Relaxed structures: TaNb3As2Bi2

Biaxial strain was applied to TaNb3As2Bi2 in the (010) plane. Positive strain is tensile. Indices refer to the conventional cell of the ordered crystal (Cm). The atoms and the rest of the lattice relaxed, so that the only stress is the imposed one.

TaNb3As2Bi2 (Cm), -1.5% biaxial strain in the (010) plane, relaxed in PBEsol (VASP):
{"group": "Cm", "cell": {"a": 12.216, "b": 3.65, "c": 7.258, "beta": 106.39}, "sites": [["As", "2a", 0.0802, 0, 0.0464], ["As", "2a", 0.3332, 0.5, 0.1606], ["Bi", "2a", 0.0798, 0, 0.5371], ["Bi", "2a", 0.3274, 0.5, 0.6619], ["Nb", "2a", 0.01, 0.5, 0.7861], ["Nb", "2a", 0.2544, 0, 0.3439], ["Nb", "2a", 0.496, 0, 0.2255], ["Ta", "2a", 0.2495, 0, 0.9039]]}

TaNb3As2Bi2 (Cm), -3% biaxial strain in the (010) plane, relaxed in PBEsol (VASP):
{"group": "Cm", "cell": {"a": 12.03, "b": 3.709, "c": 7.148, "beta": 106.39}, "sites": [["As", "2a", 0.079, 0, 0.045], ["As", "2a", 0.3334, 0.5, 0.1611], ["Bi", "2a", 0.0788, 0, 0.537], ["Bi", "2a", 0.3266, 0.5, 0.6615], ["Nb", "2a", 0.0093, 0.5, 0.7855], ["Nb", "2a", 0.2558, 0, 0.3447], ["Nb", "2a", 0.4963, 0, 0.2256], ["Ta", "2a", 0.2514, 0, 0.9047]]}

TaNb3As2Bi2 (Cm), -4.5% biaxial strain in the (010) plane, relaxed in PBEsol (VASP):
{"group": "Cm", "cell": {"a": 11.844, "b": 3.768, "c": 7.037, "beta": 106.39}, "sites": [["As", "2a", 0.0777, 0, 0.0438], ["As", "2a", 0.3333, 0.5, 0.1614], ["Bi", "2a", 0.0777, 0, 0.5366], ["Bi", "2a", 0.3258, 0.5, 0.6614], ["Nb", "2a", 0.0088, 0.5, 0.7846], ["Nb", "2a", 0.2572, 0, 0.3461], ["Nb", "2a", 0.4967, 0, 0.2261], ["Ta", "2a", 0.2532, 0, 0.9051]]}

TaNb3As2Bi2 (Cm), -4.5% biaxial strain in the (010) plane, other dimensions held, relaxed in PBEsol (VASP):
{"group": "Cm", "cell": {"a": 11.844, "b": 3.588, "c": 7.037, "beta": 106.39}, "sites": [["As", "2a", 0.0794, 0, 0.0455], ["As", "2a", 0.3336, 0.5, 0.1612], ["Bi", "2a", 0.0786, 0, 0.5368], ["Bi", "2a", 0.3264, 0.5, 0.6608], ["Nb", "2a", 0.0094, 0.5, 0.784], ["Nb", "2a", 0.2553, 0, 0.3467], ["Nb", "2a", 0.4971, 0, 0.2278], ["Ta", "2a", 0.2508, 0, 0.9025]]}
